Relaxed structures: Ag2In2TeSe3

In Ag2In2TeSe3, every Ag atom was replaced by Li, Na or Au. Each began in the structure of Ag2In2TeSe3, and the atoms and the lattice relaxed within its symmetry.

Li2In2TeSe3 (C2), relaxed in PBEsol:
{"group": "C2", "cell": {"a": 13.274, "b": 5.998, "c": 6.134, "beta": 116.52}, "sites": [["In", "4c", 0.1258, 0.614, 0.8821], ["Li", "4c", 0.1367, 0.1414, 0.3666], ["Se", "2a", 0, 0.3576, 0], ["Se", "4c", 0.2496, 0.8677, 0.25], ["Te", "2b", 0, 0.8962, 0.5]]}

Li2In2TeSe3 (C2), relaxed in HSE06:
{"group": "C2", "cell": {"a": 13.353, "b": 6.068, "c": 6.168, "beta": 116.64}, "sites": [["In", "4c", 0.1265, 0.6141, 0.8837], ["Li", "4c", 0.1353, 0.1404, 0.3665], ["Se", "2a", 0, 0.3632, 0], ["Se", "4c", 0.2498, 0.8688, 0.2475], ["Te", "2b", 0, 0.8901, 0.5]]}

Na2In2TeSe3 (C2), relaxed in PBEsol:
{"group": "C2", "cell": {"a": 12.526, "b": 6.812, "c": 6.956, "beta": 121.7}, "sites": [["In", "4c", 0.1273, 0.616, 0.8841], ["Na", "4c", 0.1429, 0.1437, 0.3754], ["Se", "2a", 0, 0.4014, 0], ["Se", "4c", 0.2498, 0.3658, 0.791], ["Te", "2b", 0, 0.8477, 0.5]]}

Au2In2TeSe3 (C2), unstable to distortion according to a learned potential, relaxed in PBEsol:
{"group": "C2", "cell": {"a": 12.436, "b": 6.266, "c": 6.177, "beta": 116.71}, "sites": [["Au", "4c", 0.1221, 0.8609, 0.7232], ["In", "4c", 0.1433, 0.3921, 0.3493], ["Se", "2b", 0, 0.1727, 0.5], ["Se", "4c", 0.2336, 0.0684, 0.2192], ["Te", "2a", 0, 0.6846, 0]]}

Au2In2TeSe3 (C2), unstable to distortion according to a learned potential, relaxed in HSE06:
{"group": "C2", "cell": {"a": 13.383, "b": 6.185, "c": 6.264, "beta": 116.14}, "sites": [["Au", "4c", 0.11, 0.0977, 0.2502], ["In", "4c", 0.1334, 0.6375, 0.8688], ["Se", "2a", 0, 0.4131, 0], ["Se", "4c", 0.2399, 0.3508, 0.7436], ["Te", "2b", 0, 0.9149, 0.5]]}

Na2In2TeSe3 (C2), held on the lattice of Ag2In2TeSe3, relaxed in r2SCAN:
{"group": "C2", "cell": {"a": 13.564, "b": 6.208, "c": 6.277, "beta": 116.78}, "sites": [["In", "4c", 0.1249, 0.6243, 0.8711], ["Na", "4c", 0.1431, 0.1346, 0.3378], ["Se", "2a", 0, 0.4065, 0], ["Se", "4c", 0.2364, 0.3418, 0.7697], ["Te", "2b", 0, 0.892, 0.5]]}

Na2In2TeSe3 (C2), held on the lattice of Ag2In2TeSe3, relaxed in PBEsol:
{"group": "C2", "cell": {"a": 13.519, "b": 6.133, "c": 6.175, "beta": 116.53}, "sites": [["In", "4c", 0.1242, 0.6349, 0.8617], ["Na", "4c", 0.1482, 0.1275, 0.3094], ["Se", "2a", 0, 0.4196, 0], ["Se", "4c", 0.2234, 0.3186, 0.7622], ["Te", "2b", 0, 0.9183, 0.5]]}

Na2In2TeSe3 (C2), held on the lattice of Ag2In2TeSe3, relaxed in HSE06:
{"group": "C2", "cell": {"a": 13.576, "b": 6.229, "c": 6.294, "beta": 116.82}, "sites": [["In", "4c", 0.1253, 0.623, 0.8737], ["Na", "4c", 0.1417, 0.1352, 0.3427], ["Se", "2a", 0, 0.4057, 0], ["Se", "4c", 0.2384, 0.3464, 0.7724], ["Te", "2b", 0, 0.8852, 0.5]]}
